Relaxed structures: La3Tl

Biaxial strain was applied to La3Tl in the (001) plane. Positive strain is tensile. The atoms and the rest of the lattice relaxed, so that the only stress is the imposed one.

La3Tl (Pm-3m), unstable to distortion according to a learned potential, relaxed in r2SCAN+D3(BJ) (VASP):
{"group": "Pm-3m", "cell": {"a": 5.027}, "sites": [["La", "3c", 0, 0.5, 0.5], ["Tl", "1a", 0, 0, 0]]}

La3Tl (Pm-3m), +0.5% biaxial strain in the (001) plane, relaxed in PBEsol (VASP):
{"group": "P4/mmm", "cell": {"a": 4.994, "c": 4.94}, "sites": [["La", "1c", 0.5, 0.5, 0], ["La", "2e", 0, 0.5, 0.5], ["Tl", "1a", 0, 0, 0]]}

La3Tl (Pm-3m), +1% biaxial strain in the (001) plane, relaxed in PBEsol (VASP):
{"group": "P4/mmm", "cell": {"a": 5.019, "c": 4.911}, "sites": [["La", "1c", 0.5, 0.5, 0], ["La", "2e", 0, 0.5, 0.5], ["Tl", "1a", 0, 0, 0]]}

La3Tl (Pm-3m), +1.5% biaxial strain in the (001) plane, relaxed in PBEsol (VASP):
{"group": "P4/mmm", "cell": {"a": 5.044, "c": 4.883}, "sites": [["La", "1c", 0.5, 0.5, 0], ["La", "2e", 0, 0.5, 0.5], ["Tl", "1a", 0, 0, 0]]}

La3Tl (Pm-3m), +1.5% biaxial strain in the (001) plane, relaxed in r2SCAN+D3(BJ) (VASP):
{"group": "P4/mmm", "cell": {"a": 5.102, "c": 4.938}, "sites": [["La", "1c", 0.5, 0.5, 0], ["La", "2e", 0, 0.5, 0.5], ["Tl", "1a", 0, 0, 0]]}

La3Tl (Pm-3m), +1.5% biaxial strain in the (001) plane, other dimensions held, relaxed in PBEsol (VASP):
{"group": "P4/mmm", "cell": {"a": 5.044, "c": 4.969}, "sites": [["La", "1c", 0.5, 0.5, 0], ["La", "2e", 0, 0.5, 0.5], ["Tl", "1a", 0, 0, 0]]}
